MnPtGeSi (P21)

MnPtGeSi was derived from FePtGeSi (P21; itself made from CoSi by substitution) by replacing Fe by Mn.

We optimised the atoms and lattice with plane-wave PBE in GPAW, keeping the symmetry. We then ran r2SCAN (VASP) on the result. For comparison we relaxed it with the machine-learned potential PET-OMat-S and PBEsol (VASP).

Computing times, on virtual CPUs of a shared server
Method | k-points | One run
PBE (GPAW) | 8×8×8 | 7.3 min on 8 CPUs
PBEsol (VASP) | 8×8×8 | not given
r2SCAN (VASP) | 8×8×8 | not given
PET-OMat-S | n/a | under 1 s on 1 CPU
One run is the wall time to compute the 8-atom cell from scratch, at fixed geometry with those k-points, plus any analysis of its bands, orbitals and charges, which differs between methods.

The density of states is a broadened average over interpolated bands, and can be 20% or more from the value at the Fermi level itself. The formation energy's elemental references include antiferromagnetic fcc Mn. Bulk MnPtGeSi was computed with parallel spins. At its relaxed geometry under PBE, one antiparallel start ends about 70 meV per magnetic atom higher, and no other order was tried.

The crystal is monoclinic (P21). Its primitive cell in POSCAR format:
MnPtGeSi
1.0
4.7115 0 -0.0717
0 4.678 0
-0.068 0 5.214
Si Mn Ge Pt
2 2 2 2
Direct
0.3944 0.6602 0.2041
0.6056 0.1602 0.7959
0.6254 0.6381 0.6169
0.3746 0.1381 0.3831
0.897 0.3343 0.3483
0.103 0.8343 0.6517
0.15 0.3674 0.8886
0.85 0.8674 0.1114

At 0 K, PET-OMat-S finds no imaginary vibration in a supercell of 64 atoms.

Property | Method and value
Formation energy (eV/atom) | PBE gives −0.263, PET-OMat-S gives −0.298, PBEsol gives −0.345
Spin moment per atom (μB) | PBE gives 0.33, r2SCAN gives 0.56, PBEsol gives 0.29
Volume per atom (Å³) | PBE gives 14.36, PET-OMat-S gives 14.15, PBEsol gives 13.73
Bulk modulus (GPa) | PET-OMat-S gives 125
Density of states at E_F (states/eV per atom) | PBE gives 0.47, r2SCAN gives 0.42, PBEsol gives 0.37

It has no band gap in PBE, and the states at the Fermi level are mainly Mn d.